Relaxed structures: DyAl

The outermost plane of Dy on both faces of a (110) film of DyAl was replaced by Y, Er or Lu. The film has 8 atoms in its cell. They relaxed, at the in-plane lattice that an earlier step gave it.

A (110) film of DyAl, about 10 Å thick, spin-polarized, relaxed in PBEsol:
8
Lattice="3.5574 0 0 0 5.0309 0 0 0 20.5463" pbc="T T F"
Dy 0 2.515 6.215
Al 1.779 0 6.724
Al 1.779 2.515 8.703
Dy 0 0 9.254
Dy 0 2.515 11.292
Al 1.779 0 11.843
Al 1.779 2.515 13.822
Dy 0 0 14.331

A (110) film of DyAl, about 10 Å thick, with Lu for the outermost Dy, spin-polarized, relaxed in PBEsol:
8
Lattice="3.5574 0 0 0 5.0309 0 0 0 21.1769" pbc="T T F"
Lu 0 2.515 6.73
Al 1.779 0 6.933
Al 1.779 2.515 9.125
Dy 0 0 9.507
Dy 0 2.515 11.67
Al 1.779 0 12.052
Al 1.779 2.515 14.244
Lu 0 0 14.447

A (110) film of DyAl, about 10 Å thick, with Lu for the outermost Dy, spin-polarized, relaxed in r2SCAN:
8
Lattice="3.5574 0 0 0 5.0309 0 0 0 21.1769" pbc="T T F"
Lu 0 2.515 6.63
Al 1.779 0 6.91
Al 1.779 2.515 9.047
Dy 0 0 9.502
Dy 0 2.515 11.674
Al 1.779 0 12.13
Al 1.779 2.515 14.267
Lu 0 0 14.547
